Relaxed structures: Li2PtF6

One point defect at a time was put into Li2PtF6: F vacancy (site 1 of 2); Pt vacancy; H interstitial. The perfect cell has 36 atoms. Its lattice was held, and the atoms relaxed.

Li2PtF6 (P42/mnm), relaxed in r2SCAN:
{"group": "P4_2/mnm", "cell": {"a": 4.624, "c": 9.117}, "sites": [["F", "4f", 0.2027, 0.7973, 0.5], ["F", "8j", 0.1937, 0.8063, 0.1621], ["Li", "4e", 0, 0, 0.3366], ["Pt", "2a", 0, 0, 0]]}

A neutral F vacancy (site 1 of 2) in Li2PtF6 (P42/mnm), 36-atom cell, spin-polarized, relaxed in r2SCAN:
35
Lattice="-4.6241 4.6241 0.003 -4.6241 -4.6241 0.003 0.0059 0 9.1167" pbc="T T T"
F -3.184 -1.332 0.001
Pt -4.562 0.062 0.025
F -5.956 1.441 0.003
F -3.731 -3.732 1.45
Li -6.929 -2.306 1.518
Li -2.304 -2.305 1.468
F -0.884 -0.885 1.467
F -5.582 -0.959 1.59
F -3.716 0.907 1.569
Li -4.676 -0.053 3.01
F -3.21 -1.428 3.101
Li 0.001 -0.001 3.059
F -6.051 1.412 3.103
F -1.455 1.366 3.116
F -3.256 3.167 3.117
F -5.607 -0.986 4.546
F -3.687 -3.69 4.577
Pt -2.31 -2.313 4.574
F -0.936 -0.939 4.569
F -3.727 0.894 4.594
Pt -2.355 2.266 4.58
Li -4.717 -0.097 5.914
Li -0.004 -0.008 6.04
F -3.207 -1.402 6.051
F -6.022 1.413 6.053
F -1.46 1.39 6.08
F -3.23 3.161 6.081
F -5.38 -0.761 7.548
F -3.724 -3.729 7.615
Li -6.689 -2.07 7.629
F -0.891 -0.896 7.606
Li -2.307 -2.312 7.667
Pt 0.001 -0.005 9.087
F -1.39 1.365 9.06
F -3.254 3.228 9.061

A neutral F vacancy (site 1 of 2) in Li2PtF6 (P42/mnm), 36-atom cell, spin-polarized, relaxed in PBEsol:
35
Lattice="-4.6466 4.6466 0.003 -4.6466 -4.6466 0.003 0.0059 0 9.1754" pbc="T T T"
F -3.207 -1.33 0.002
Pt -4.59 0.057 0.031
F -5.977 1.44 0.004
F -3.755 -3.756 1.447
Li -6.967 -2.322 1.532
Li -2.315 -2.316 1.477
F -0.881 -0.882 1.464
F -5.607 -0.961 1.599
F -3.746 0.9 1.575
Li -4.699 -0.054 3.029
F -3.222 -1.443 3.128
Li -0.001 -0.003 3.076
F -6.087 1.423 3.13
F -1.472 1.378 3.147
F -3.267 3.173 3.148
F -3.7 -3.703 4.604
Pt -2.324 -2.327 4.603
F -5.64 -0.997 4.577
F -0.95 -0.953 4.599
F -3.738 0.906 4.63
Pt -2.366 2.278 4.615
Li -4.738 -0.095 5.948
F -3.22 -1.42 6.08
Li -0.006 -0.01 6.078
F -6.063 1.423 6.082
F -1.469 1.406 6.113
F -3.237 3.174 6.114
F -5.39 -0.749 7.602
F -3.749 -3.753 7.67
Li -2.318 -2.323 7.717
Li -6.71 -2.068 7.678
F -0.89 -0.895 7.662
Pt 0.002 -0.004 9.143
F -1.388 1.366 9.116
F -3.274 3.253 9.118

A neutral Pt vacancy in Li2PtF6 (P42/mnm), 36-atom cell, spin-polarized, relaxed in r2SCAN:
{"group": "Pmmm", "cell": {"a": 6.539, "b": 6.539, "c": 9.117}, "sites": [["F", "2i", 0.2929, 0, 0], ["F", "2k", 0.2042, 0.5, 0], ["F", "2n", 0, 0.2085, 0.5], ["F", "2p", 0.5, 0.3464, 0.5], ["F", "4u", 0, 0.1955, 0.1568], ["F", "4v", 0.5, 0.3069, 0.16], ["F", "4w", 0.282, 0, 0.3137], ["F", "4x", 0.1867, 0.5, 0.3357], ["Li", "2q", 0, 0, 0.343], ["Li", "2r", 0, 0.5, 0.1642], ["Li", "2s", 0.5, 0, 0.1887], ["Li", "2t", 0.5, 0.5, 0.3313], ["Pt", "1a", 0, 0, 0], ["Pt", "1f", 0.5, 0.5, 0], ["Pt", "1g", 0, 0.5, 0.5]]}

A neutral Pt vacancy in Li2PtF6 (P42/mnm), 36-atom cell, spin-polarized, relaxed in PBEsol:
{"group": "Pmmm", "cell": {"a": 6.571, "b": 6.571, "c": 9.175}, "sites": [["F", "2i", 0.2891, 0, 0], ["F", "2k", 0.2067, 0.5, 0], ["F", "2n", 0, 0.2112, 0.5], ["F", "2p", 0.5, 0.3483, 0.5], ["F", "4u", 0, 0.1988, 0.1518], ["F", "4v", 0.5, 0.3086, 0.1591], ["F", "4w", 0.2716, 0, 0.313], ["F", "4x", 0.1849, 0.5, 0.3368], ["Li", "2q", 0, 0, 0.341], ["Li", "2r", 0, 0.5, 0.1645], ["Li", "2s", 0.5, 0, 0.2063], ["Li", "2t", 0.5, 0.5, 0.3324], ["Pt", "1a", 0, 0, 0], ["Pt", "1f", 0.5, 0.5, 0], ["Pt", "1g", 0, 0.5, 0.5]]}

A neutral H interstitial in Li2PtF6 (P42/mnm), 36-atom cell, spin-polarized, relaxed in r2SCAN:
{"group": "P2", "cell": {"a": 6.539, "b": 9.117, "c": 6.539, "beta": 90.0}, "sites": [["F", "2e", 0.0454, 0.002, 0.7727], ["F", "2e", 0.0519, 0.3302, 0.7794], ["F", "2e", 0.0692, 0.6667, 0.7628], ["F", "2e", 0.2228, 0.8392, 0.4434], ["F", "2e", 0.2258, 0.4953, 0.4436], ["F", "2e", 0.2351, 0.1596, 0.4412], ["F", "2e", 0.2658, 0.8354, 0.0544], ["F", "2e", 0.2746, 0.1591, 0.0539], ["F", "2e", 0.2799, 0.5039, 0.0433], ["F", "2e", 0.4426, 0.3311, 0.7281], ["F", "2e", 0.4523, 0.9965, 0.7304], ["F", "2e", 0.468, 0.6736, 0.6733], ["H", "1d", 0.5, 0.6756, 0.5], ["Li", "2e", 0.221, 0.6604, 0.2367], ["Li", "2e", 0.2403, 0.8433, 0.749], ["Li", "2e", 0.2477, 0.1653, 0.7493], ["Li", "2e", 0.2497, 0.3355, 0.2414], ["Pt", "2e", 0.2511, 0.999, 0.2478], ["Pt", "2e", 0.2535, 0.4967, 0.743]]}

A neutral H interstitial in Li2PtF6 (P42/mnm), 36-atom cell, spin-polarized, relaxed in PBEsol:
{"group": "P2", "cell": {"a": 6.571, "b": 9.175, "c": 6.571, "beta": 90.0}, "sites": [["F", "2e", 0.0441, 0.0023, 0.7695], ["F", "2e", 0.0531, 0.3316, 0.7788], ["F", "2e", 0.0712, 0.6663, 0.76], ["F", "2e", 0.2257, 0.8398, 0.4419], ["F", "2e", 0.2269, 0.4949, 0.4438], ["F", "2e", 0.2381, 0.1587, 0.4398], ["F", "2e", 0.2626, 0.8364, 0.0555], ["F", "2e", 0.2722, 0.1583, 0.0552], ["F", "2e", 0.2785, 0.5045, 0.0406], ["F", "2e", 0.441, 0.3323, 0.729], ["F", "2e", 0.4535, 0.9962, 0.7337], ["F", "2e", 0.4672, 0.6712, 0.6735], ["H", "1d", 0.5, 0.6722, 0.5], ["Li", "2e", 0.2191, 0.6602, 0.2352], ["Li", "2e", 0.2396, 0.844, 0.7484], ["Li", "2e", 0.2472, 0.1663, 0.7493], ["Li", "2e", 0.2493, 0.3356, 0.2406], ["Pt", "2e", 0.2512, 0.9988, 0.2478], ["Pt", "2e", 0.2536, 0.497, 0.7418]]}
